Relaxed structures: Ba2Pd4SbBi3

In Ba2Pd4SbBi3, one Pd atom in 12 (site 2 of 3) was replaced by Cd or Pt. All runs used one cell of 30 atoms, in which the atoms and the lattice relaxed.

Ba2Pd4SbBi3 (C222), relaxed in PBEsol:
{"group": "C222", "cell": {"a": 6.832, "b": 6.852, "c": 10.766}, "sites": [["Ba", "4k", 0.25, 0.25, 0.7561], ["Bi", "2c", 0, 0.5, 0.5], ["Bi", "4k", 0.25, 0.25, 0.125], ["Pd", "2a", 0, 0, 0], ["Pd", "2b", 0, 0.5, 0], ["Pd", "4k", 0.25, 0.25, 0.3804], ["Sb", "2d", 0, 0, 0.5]]}

Cd substituting for Pd (site 2 of 3) in Ba2Pd4SbBi3 (C222), 1 in 12, relaxed in PBEsol:
{"group": "C222", "cell": {"a": 6.853, "b": 20.551, "c": 10.873}, "sites": [["Ba", "4k", 0.25, 0.25, 0.7548], ["Ba", "8l", 0.2498, 0.0833, 0.2477], ["Bi", "2d", 0, 0, 0.5], ["Bi", "4h", 0, 0.3326, 0.5], ["Bi", "4k", 0.25, 0.25, 0.1266], ["Bi", "8l", 0.2377, 0.4126, 0.8682], ["Cd", "2a", 0, 0, 0], ["Pd", "2b", 0, 0.5, 0], ["Pd", "4g", 0, 0.1676, 0], ["Pd", "4g", 0, 0.3295, 0], ["Pd", "4k", 0.25, 0.25, 0.3801], ["Pd", "8l", 0.25, 0.4165, 0.6164], ["Sb", "2c", 0, 0.5, 0.5], ["Sb", "4h", 0, 0.167, 0.5]]}

Cd substituting for Pd (site 2 of 3) in Ba2Pd4SbBi3 (C222), 1 in 12, relaxed in HSE06:
{"group": "C222", "cell": {"a": 6.912, "b": 20.684, "c": 11.004}, "sites": [["Ba", "4k", 0.25, 0.25, 0.7552], ["Ba", "8l", 0.2494, 0.4169, 0.2483], ["Bi", "2d", 0, 0, 0.5], ["Bi", "4h", 0, 0.3321, 0.5], ["Bi", "4k", 0.25, 0.25, 0.1224], ["Bi", "8l", 0.2378, 0.4129, 0.8683], ["Cd", "2a", 0, 0, 0], ["Pd", "2b", 0, 0.5, 0], ["Pd", "4g", 0, 0.1672, 0], ["Pd", "4g", 0, 0.3304, 0], ["Pd", "4k", 0.25, 0.25, 0.3788], ["Pd", "8l", 0.2499, 0.4164, 0.6153], ["Sb", "2c", 0, 0.5, 0.5], ["Sb", "4h", 0, 0.1673, 0.5]]}

Pt substituting for Pd (site 2 of 3) in Ba2Pd4SbBi3 (C222), 1 in 12, relaxed in PBEsol:
{"group": "C222", "cell": {"a": 6.843, "b": 20.572, "c": 10.752}, "sites": [["Ba", "4k", 0.25, 0.25, 0.2441], ["Ba", "8l", 0.2492, 0.4167, 0.7563], ["Bi", "2c", 0, 0.5, 0.5], ["Bi", "4h", 0, 0.1665, 0.5], ["Bi", "4k", 0.25, 0.25, 0.8749], ["Bi", "8l", 0.249, 0.4169, 0.1247], ["Pd", "2a", 0, 0, 0], ["Pd", "4g", 0, 0.1663, 0], ["Pd", "4g", 0, 0.3328, 0], ["Pd", "4k", 0.25, 0.25, 0.6191], ["Pd", "8l", 0.2496, 0.4167, 0.3806], ["Pt", "2b", 0, 0.5, 0], ["Sb", "2d", 0, 0, 0.5], ["Sb", "4h", 0, 0.3333, 0.5]]}

Pt substituting for Pd (site 2 of 3) in Ba2Pd4SbBi3 (C222), 1 in 12, relaxed in HSE06:
{"group": "C222", "cell": {"a": 6.888, "b": 20.719, "c": 10.878}, "sites": [["Ba", "4k", 0.25, 0.25, 0.2441], ["Ba", "8l", 0.2499, 0.4165, 0.7556], ["Bi", "2c", 0, 0.5, 0.5], ["Bi", "4h", 0, 0.1666, 0.5], ["Bi", "4k", 0.25, 0.25, 0.8771], ["Bi", "8l", 0.2474, 0.4175, 0.1231], ["Pd", "2a", 0, 0, 0], ["Pd", "4g", 0, 0.1656, 0], ["Pd", "4g", 0, 0.3331, 0], ["Pd", "4k", 0.25, 0.25, 0.6194], ["Pd", "8l", 0.2497, 0.4167, 0.3808], ["Pt", "2b", 0, 0.5, 0], ["Sb", "2d", 0, 0, 0.5], ["Sb", "4h", 0, 0.3332, 0.5]]}
